Relaxed structures: Ag2MnSnS4

In Ag2MnSnS4, one Ag atom in 8 was replaced by Co or Pb. All runs used one cell of 32 atoms, in which the atoms and the lattice relaxed.

Ag2MnSnS4 (I-42m), spin-polarized, relaxed in r2SCAN:
{"group": "I-42m", "cell": {"a": 5.614, "c": 11.968}, "sites": [["Ag", "4d", 0, 0.5, 0.25], ["Mn", "2a", 0, 0, 0], ["S", "8i", 0.2497, 0.2497, 0.3835], ["Sn", "2b", 0, 0, 0.5]]}

Ag2MnSnS4 (I-42m), spin-polarized, relaxed in r2SCAN+rVV10:
{"group": "I-42m", "cell": {"a": 5.582, "c": 11.914}, "sites": [["Ag", "4d", 0, 0.5, 0.25], ["Mn", "2a", 0, 0, 0], ["S", "8i", 0.2496, 0.2496, 0.883], ["Sn", "2b", 0, 0, 0.5]]}

Co substituting for Ag in Ag2MnSnS4 (I-42m), 1 in 8, spin-polarized, relaxed in r2SCAN:
{"group": "I-4", "cell": {"a": 7.95, "c": 23.498}, "sites": [["Ag", "2a", 0, 0, 0], ["Ag", "2b", 0, 0, 0.5], ["Ag", "2c", 0, 0.5, 0.25], ["Ag", "4e", 0, 0, 0.2544], ["Ag", "4f", 0, 0.5, 0.005], ["Co", "2d", 0, 0.5, 0.75], ["Mn", "8g", 0.2484, 0.7489, 0.8723], ["S", "8g", 0, 0.2436, 0.43], ["S", "8g", 0.0004, 0.7534, 0.1847], ["S", "8g", 0.0004, 0.73, 0.69], ["S", "8g", 0.0057, 0.7457, 0.9342], ["Sn", "8g", 0.2425, 0.2519, 0.8738]]}

Co substituting for Ag in Ag2MnSnS4 (I-42m), 1 in 8, spin-polarized, relaxed in PBEsol:
{"group": "I-4", "cell": {"a": 7.856, "c": 22.959}, "sites": [["Ag", "2a", 0, 0, 0], ["Ag", "2b", 0, 0, 0.5], ["Ag", "2c", 0, 0.5, 0.25], ["Ag", "4e", 0, 0, 0.2553], ["Ag", "4f", 0, 0.5, 0.005], ["Co", "2d", 0, 0.5, 0.75], ["Mn", "8g", 0.2468, 0.7483, 0.8721], ["S", "8g", 0.0045, 0.2726, 0.6914], ["S", "8g", 0.0057, 0.2461, 0.1857], ["S", "8g", 0.0076, 0.7561, 0.4309], ["S", "8g", 0.0107, 0.7457, 0.9353], ["Sn", "8g", 0.2436, 0.2515, 0.8738]]}

Co substituting for Ag in Ag2MnSnS4 (I-42m), 1 in 8, spin-polarized, relaxed in r2SCAN+rVV10:
{"group": "I-4", "cell": {"a": 7.903, "c": 23.39}, "sites": [["Ag", "2a", 0, 0, 0], ["Ag", "2b", 0, 0, 0.5], ["Ag", "2c", 0, 0.5, 0.25], ["Ag", "4e", 0, 0, 0.255], ["Ag", "4f", 0, 0.5, 0.0052], ["Co", "2d", 0, 0.5, 0.75], ["Mn", "8g", 0.2487, 0.7488, 0.8721], ["S", "8g", 0.0001, 0.7295, 0.6901], ["S", "8g", 0.0003, 0.7565, 0.4301], ["S", "8g", 0.0005, 0.7539, 0.1849], ["S", "8g", 0.0069, 0.7454, 0.9346], ["Sn", "8g", 0.2419, 0.2524, 0.8739]]}

Pb substituting for Ag in Ag2MnSnS4 (I-42m), 1 in 8, spin-polarized, relaxed in r2SCAN:
{"group": "I-4", "cell": {"a": 7.991, "c": 24.298}, "sites": [["Ag", "2a", 0, 0, 0], ["Ag", "2b", 0, 0, 0.5], ["Ag", "2c", 0, 0.5, 0.25], ["Ag", "4e", 0, 0, 0.247], ["Ag", "4f", 0, 0.5, 0.5041], ["Mn", "8g", 0.2445, 0.2514, 0.1224], ["Pb", "2d", 0, 0.5, 0.75], ["S", "8g", 0.001, 0.7531, 0.933], ["S", "8g", 0.0013, 0.2276, 0.6768], ["S", "8g", 0.0033, 0.2525, 0.1827], ["S", "8g", 0.0064, 0.7448, 0.4366], ["Sn", "8g", 0.2415, 0.7432, 0.1213]]}

Pb substituting for Ag in Ag2MnSnS4 (I-42m), 1 in 8, spin-polarized, relaxed in PBEsol:
{"group": "I-4", "cell": {"a": 7.917, "c": 23.627}, "sites": [["Ag", "2a", 0, 0, 0], ["Ag", "2b", 0, 0, 0.5], ["Ag", "2c", 0, 0.5, 0.25], ["Ag", "4e", 0, 0, 0.2462], ["Ag", "4f", 0, 0.5, 0.5044], ["Mn", "8g", 0.2448, 0.2512, 0.1225], ["Pb", "2d", 0, 0.5, 0.75], ["S", "8g", 0.0064, 0.2239, 0.6768], ["S", "8g", 0.0068, 0.7535, 0.9337], ["S", "8g", 0.0091, 0.2532, 0.1836], ["S", "8g", 0.013, 0.7446, 0.4378], ["Sn", "8g", 0.2408, 0.7425, 0.121]]}

Pb substituting for Ag in Ag2MnSnS4 (I-42m), 1 in 8, spin-polarized, relaxed in r2SCAN+rVV10:
{"group": "I-4", "cell": {"a": 7.944, "c": 24.185}, "sites": [["Ag", "2a", 0, 0, 0], ["Ag", "2b", 0, 0, 0.5], ["Ag", "2c", 0, 0.5, 0.25], ["Ag", "4e", 0, 0, 0.2469], ["Ag", "4f", 0, 0.5, 0.5044], ["Mn", "8g", 0.2446, 0.251, 0.1225], ["Pb", "2d", 0, 0.5, 0.75], ["S", "8g", 0.0013, 0.7535, 0.9331], ["S", "8g", 0.0015, 0.2268, 0.6769], ["S", "8g", 0.0039, 0.2527, 0.183], ["S", "8g", 0.0079, 0.7445, 0.437], ["Sn", "8g", 0.2411, 0.7425, 0.1212]]}
